Relaxed structures: Hf4TiS10

Sheets with different numbers of (001) layers were taken from layered Hf4TiS10, stacked as in the bulk. Indices refer to the conventional cell of the ordered crystal (C2/m). On the hexagonal axes of the simpler crystal in which Ti and Hf aren't told apart, (001) is of the type {0001}. Each sheet stands free in vacuum, and its atoms and in-plane lattice relaxed.

A sheet of Hf4TiS10 (C2/m), 1 layer, relaxed in PBE+D3(BJ) (VASP):
15
Lattice="15.5302 -0.002 0 -0.4106 3.5494 0 0 0 15.9389" pbc="T T F"
S 1.955 0.226 6.543
S 8.173 0.945 6.509
S 4.855 2.36 6.513
S 11.07 3.079 6.49
S 14.405 1.666 6.556
Hf 12.328 1.426 7.944
Ti 0 0 7.969
Hf 6.108 0.706 7.969
Hf 2.791 2.121 7.995
Hf 9.012 2.841 7.97
S 4.049 0.468 9.449
S 10.264 1.187 9.425
S 0.715 1.881 9.382
S 6.947 2.602 9.43
S 13.165 3.321 9.396

A sheet of Hf4TiS10 (C2/m), 2 layers, relaxed in PBE+D3(BJ) (VASP):
30
Lattice="15.5047 -0.0019 0 -0.4099 3.5433 0 0 0 21.655" pbc="T T F"
S 1.936 0.224 6.537
S 8.162 0.944 6.471
S 4.838 2.355 6.479
S 11.07 3.076 6.482
S 14.386 1.664 6.572
Hf 6.097 0.705 7.932
Hf 12.309 1.424 7.949
Hf 8.996 2.836 7.938
Hf 2.786 2.118 7.974
Ti 15.092 3.541 7.996
S 4.052 0.469 9.421
S 10.232 1.184 9.402
S 0.728 1.88 9.393
S 6.932 2.597 9.393
S 13.139 3.315 9.411
S 1.961 0.227 12.244
S 11.048 3.073 12.234
S 8.168 0.945 12.262
S 14.372 1.662 12.262
S 4.868 2.358 12.253
Ti 0.008 0.001 13.658
Hf 6.104 0.706 13.717
Hf 12.314 1.424 13.681
Hf 2.791 2.118 13.706
Hf 9.003 2.837 13.723
S 0.714 1.878 15.083
S 13.164 3.318 15.118
S 4.03 0.466 15.173
S 10.262 1.187 15.176
S 6.938 2.598 15.184
